Relaxed structures: KNaGa2Te4

A uniaxial stress strained KNaGa2Te4 along [110]. Positive strain is tensile. The atoms and the rest of the lattice relaxed, so that the only stress is the imposed one.

KNaGa2Te4 (I422), relaxed in r2SCAN:
{"group": "I422", "cell": {"a": 8.447, "c": 6.941}, "sites": [["Ga", "4c", 0, 0.5, 0], ["K", "2a", 0, 0, 0], ["Na", "2b", 0, 0, 0.5], ["Te", "8j", 0.1682, 0.3318, 0.75]]}

KNaGa2Te4 (I422), -1% uniaxial strain along [110], relaxed in PBEsol:
{"group": "F222", "cell": {"a": 6.846, "b": 11.598, "c": 11.749}, "sites": [["Ga", "8j", 0, 0.25, 0.25], ["K", "4a", 0, 0, 0], ["Na", "4b", 0, 0, 0.5], ["Te", "8h", 0.25, 0.25, 0.5774], ["Te", "8i", 0.25, 0.0756, 0.25]]}

KNaGa2Te4 (I422), +1% uniaxial strain along [110], relaxed in PBEsol:
{"group": "F222", "cell": {"a": 6.832, "b": 11.683, "c": 11.832}, "sites": [["Ga", "8j", 0, 0.25, 0.25], ["K", "4a", 0, 0, 0], ["Na", "4b", 0, 0, 0.5], ["Te", "8h", 0.25, 0.25, 0.5783], ["Te", "8i", 0.25, 0.0765, 0.25]]}

KNaGa2Te4 (I422), +2% uniaxial strain along [110], relaxed in PBEsol:
{"group": "F222", "cell": {"a": 6.826, "b": 11.652, "c": 11.949}, "sites": [["Ga", "8j", 0, 0.25, 0.25], ["K", "4a", 0, 0, 0], ["Na", "4b", 0, 0, 0.5], ["Te", "8h", 0.25, 0.25, 0.5796], ["Te", "8i", 0.25, 0.0761, 0.25]]}

KNaGa2Te4 (I422), +2% uniaxial strain along [110], relaxed in r2SCAN:
{"group": "F222", "cell": {"a": 6.93, "b": 11.885, "c": 12.184}, "sites": [["Ga", "8j", 0, 0.25, 0.25], ["K", "4a", 0, 0, 0], ["Na", "4b", 0, 0, 0.5], ["Te", "8h", 0.25, 0.25, 0.5843], ["Te", "8i", 0.25, 0.081, 0.25]]}

KNaGa2Te4 (I422), +2% uniaxial strain along [110], other dimensions held, relaxed in PBEsol:
{"group": "F222", "cell": {"a": 6.839, "b": 11.715, "c": 11.949}, "sites": [["Ga", "8j", 0.0001, 0.25, 0.25], ["K", "4a", 0, 0, 0], ["Na", "4b", 0, 0, 0.5], ["Te", "8h", 0.25, 0.25, 0.5798], ["Te", "8i", 0.25, 0.077, 0.25]]}
